Computed properties of NbV2C (Cmcm)

The starting structure is a calculated one from the Alexandria database (agm003622445).

How was it computed?
The geometry is from r2SCAN (our DFT code, 500 eV cutoff) under symmetry constraints. Values from the hybrid HSE06 (our DFT code) and PBEsol (our DFT code) follow a separate relaxation.

Computing times, on virtual CPUs of a shared AMD EPYC server
Method | k-points | One run
r2SCAN (our DFT code) | 12×12×5 | 64 s on 1 CPU
PBEsol (our DFT code) | 12×12×5 | 44 s on 1 CPU
mBEEF (VASP) | 12×12×5 | not given
r2SCAN+SOC (our DFT code) | 12×12×5 | 82 s on 2 CPUs
HSE06 (our DFT code) | 10×10×4 | 49 s on 6 CPUs
HISS+SOC (our DFT code) | 10×10×4 | 3.7 min on 16 CPUs
One run is the wall time to compute the 8-atom cell from scratch, at fixed geometry with those k-points, plus any analysis of its bands, orbitals and charges, which differs between methods.

The formation energy's elemental references include diamond-cubic C. The resistivity is only the part that phonons cause in a perfect, ordered crystal, by the Boltzmann equation with harmonic phonons and no thermal expansion. In tests, half of 74 compounds measured 1.1 to 2 times r2SCAN's value, or 1.2 to 2.1 times PBEsol's, in part from their defects. A quarter measured more, carbides often several times as much, and a few about a third less than was computed. The mean over directions is the inverse of the mean conductivity, and is near a polycrystal's value. HSE06 tends to make a metal's bands too wide and its moments too large, so a GGA is often nearer to measurement.

Where are the atoms?
data_NbV2C
_symmetry_space_group_name_H-M 'Cmcm'
_symmetry_Int_Tables_number 63
_cell_length_a 3.087
_cell_length_b 8.871
_cell_length_c 6.919
_cell_angle_alpha 90
_cell_angle_beta 90
_cell_angle_gamma 90
loop_
_atom_site_label
_atom_site_fract_x
_atom_site_fract_y
_atom_site_fract_z
C1 0 0.2411 0.25
V1 0 0.6566 0.0567
Nb1 0 0.0432 0.75

What does the calculation predict?
Property | r2SCAN | HSE06 | PBEsol
Formation energy (eV/atom) | −0.453 | −0.525 | −0.418
Volume per atom (Å³) | 11.84 | 11.65 | 11.59
Resistivity from phonons at 300 K (mean over directions), in μΩ cm | 16.2 | n/a | 16.9
Bulk modulus (GPa) | n/a | n/a | 262

It has no band gap in r2SCAN, and the states at the Fermi level are mainly V d. It has none in HSE06 or HISS+SOC either.

What is known of its stability?
At 0 K, r2SCAN finds no imaginary vibration in a supercell of 256 atoms.